Relaxed structures: Na2AlGaSe4

In Na2AlGaSe4, every Se atom was replaced by S or Te. Each began in the structure of Na2AlGaSe4, and the atoms and the lattice relaxed within its symmetry.

Na2AlGaSe4 (I-42m), relaxed in WC (GPAW):
{"group": "I-42m", "cell": {"a": 7.531, "c": 6.332}, "sites": [["Al", "2a", 0, 0, 0], ["Ga", "2b", 0, 0, 0.5], ["Na", "4c", 0, 0.5, 0], ["Se", "8i", 0.1735, 0.1735, 0.2475]]}

Na2AlGaSe4 (I-42m), relaxed in r2SCAN+D3(BJ)-ATM (our DFT code):
{"group": "I-42m", "cell": {"a": 7.553, "c": 6.331}, "sites": [["Al", "2a", 0, 0, 0], ["Ga", "2b", 0, 0, 0.5], ["Na", "4c", 0, 0.5, 0], ["Se", "8i", 0.1709, 0.1709, 0.248]]}

Na2AlGaSe4 (I-42m), relaxed in r2SCAN-L (VASP):
{"group": "I-42m", "cell": {"a": 7.589, "c": 6.368}, "sites": [["Al", "2a", 0, 0, 0], ["Ga", "2b", 0, 0, 0.5], ["Na", "4c", 0, 0.5, 0], ["Se", "8i", 0.1704, 0.1704, 0.2468]]}

Na2AlGaSe4 (I-42m), relaxed in vdW-DF-C09 (SIESTA):
{"group": "I-42m", "cell": {"a": 7.499, "c": 6.385}, "sites": [["Al", "2a", 0, 0, 0], ["Ga", "2b", 0, 0, 0.5], ["Na", "4c", 0, 0.5, 0], ["Se", "8i", 0.1757, 0.1757, 0.2476]]}

Na2AlGaS4 (I-42m), relaxed in PBEsol (our DFT code):
{"group": "I-42m", "cell": {"a": 7.183, "c": 6.051}, "sites": [["Al", "2a", 0, 0, 0], ["Ga", "2b", 0, 0, 0.5], ["Na", "4c", 0, 0.5, 0], ["S", "8i", 0.1691, 0.1691, 0.2477]]}

Na2AlGaS4 (I-42m), relaxed in WC (GPAW):
{"group": "I-42m", "cell": {"a": 7.186, "c": 6.071}, "sites": [["Al", "2a", 0, 0, 0], ["Ga", "2b", 0, 0, 0.5], ["Na", "4c", 0, 0.5, 0], ["S", "8i", 0.1699, 0.1699, 0.2459]]}

Na2AlGaS4 (I-42m), relaxed in r2SCAN-L (VASP):
{"group": "I-42m", "cell": {"a": 7.194, "c": 6.064}, "sites": [["Al", "2a", 0, 0, 0], ["Ga", "2b", 0, 0, 0.5], ["Na", "4c", 0, 0.5, 0], ["S", "8i", 0.1677, 0.1677, 0.2461]]}

Na2AlGaS4 (I-42m), relaxed in vdW-DF-C09 (SIESTA):
{"group": "I-42m", "cell": {"a": 7.129, "c": 6.098}, "sites": [["Al", "2a", 0, 0, 0], ["Ga", "2b", 0, 0, 0.5], ["Na", "4c", 0, 0.5, 0], ["S", "8i", 0.173, 0.173, 0.2471]]}

Na2AlGaTe4 (I-42m), relaxed in PBEsol (our DFT code):
{"group": "I-42m", "cell": {"a": 8.11, "c": 6.765}, "sites": [["Al", "2a", 0, 0, 0], ["Ga", "2b", 0, 0, 0.5], ["Na", "4c", 0, 0.5, 0], ["Te", "8i", 0.1776, 0.1776, 0.2498]]}

Na2AlGaTe4 (I-42m), relaxed in WC (GPAW):
{"group": "I-42m", "cell": {"a": 8.106, "c": 6.767}, "sites": [["Al", "2a", 0, 0, 0], ["Ga", "2b", 0, 0, 0.5], ["Na", "4c", 0, 0.5, 0], ["Te", "8i", 0.1779, 0.1779, 0.2496]]}

Na2AlGaTe4 (I-42m), relaxed in r2SCAN+D3(BJ)-ATM (our DFT code):
{"group": "I-42m", "cell": {"a": 8.176, "c": 6.816}, "sites": [["Al", "2a", 0, 0, 0], ["Ga", "2b", 0, 0, 0.5], ["Na", "4c", 0, 0.5, 0], ["Te", "8i", 0.1745, 0.1745, 0.2495]]}

Na2AlGaTe4 (I-42m), relaxed in r2SCAN-L (VASP):
{"group": "I-42m", "cell": {"a": 8.206, "c": 6.857}, "sites": [["Al", "2a", 0, 0, 0], ["Ga", "2b", 0, 0, 0.5], ["Na", "4c", 0, 0.5, 0], ["Te", "8i", 0.1738, 0.1738, 0.2485]]}

Na2AlGaTe4 (I-42m), relaxed in vdW-DF-C09 (SIESTA):
{"group": "I-42m", "cell": {"a": 8.086, "c": 6.813}, "sites": [["Al", "2a", 0, 0, 0], ["Ga", "2b", 0, 0, 0.5], ["Na", "4c", 0, 0.5, 0], ["Te", "8i", 0.1803, 0.1803, 0.2488]]}

Na2AlGaS4 (I-42m), held on the lattice of Na2AlGaSe4, relaxed in r2SCAN (our DFT code):
{"group": "I-42m", "cell": {"a": 7.628, "c": 6.362}, "sites": [["Al", "2a", 0, 0, 0], ["Ga", "2b", 0, 0, 0.5], ["Na", "4c", 0, 0.5, 0], ["S", "8i", 0.1567, 0.1567, 0.2473]]}

Na2AlGaS4 (I-42m), held on the lattice of Na2AlGaSe4, relaxed in PBEsol (our DFT code):
{"group": "I-42m", "cell": {"a": 7.529, "c": 6.318}, "sites": [["Al", "2a", 0, 0, 0], ["Ga", "2b", 0, 0, 0.5], ["Na", "4c", 0, 0.5, 0], ["S", "8i", 0.1596, 0.1596, 0.2478]]}

Na2AlGaS4 (I-42m), held on the lattice of Na2AlGaSe4, relaxed in WC (GPAW):
{"group": "I-42m", "cell": {"a": 7.531, "c": 6.332}, "sites": [["Al", "2a", 0, 0, 0], ["Ga", "2b", 0, 0, 0.5], ["Na", "4c", 0, 0.5, 0], ["S", "8i", 0.1604, 0.1604, 0.2462]]}

Na2AlGaS4 (I-42m), held on the lattice of Na2AlGaSe4, relaxed in r2SCAN-L (VASP):
{"group": "I-42m", "cell": {"a": 7.589, "c": 6.368}, "sites": [["Al", "2a", 0, 0, 0], ["Ga", "2b", 0, 0, 0.5], ["Na", "4c", 0, 0.5, 0], ["S", "8i", 0.1574, 0.1574, 0.246]]}

Na2AlGaS4 (I-42m), held on the lattice of Na2AlGaSe4, relaxed in vdW-DF-C09 (SIESTA):
{"group": "I-42m", "cell": {"a": 7.499, "c": 6.385}, "sites": [["Al", "2a", 0, 0, 0], ["Ga", "2b", 0, 0, 0.5], ["Na", "4c", 0, 0.5, 0], ["S", "8i", 0.1631, 0.1631, 0.2473]]}
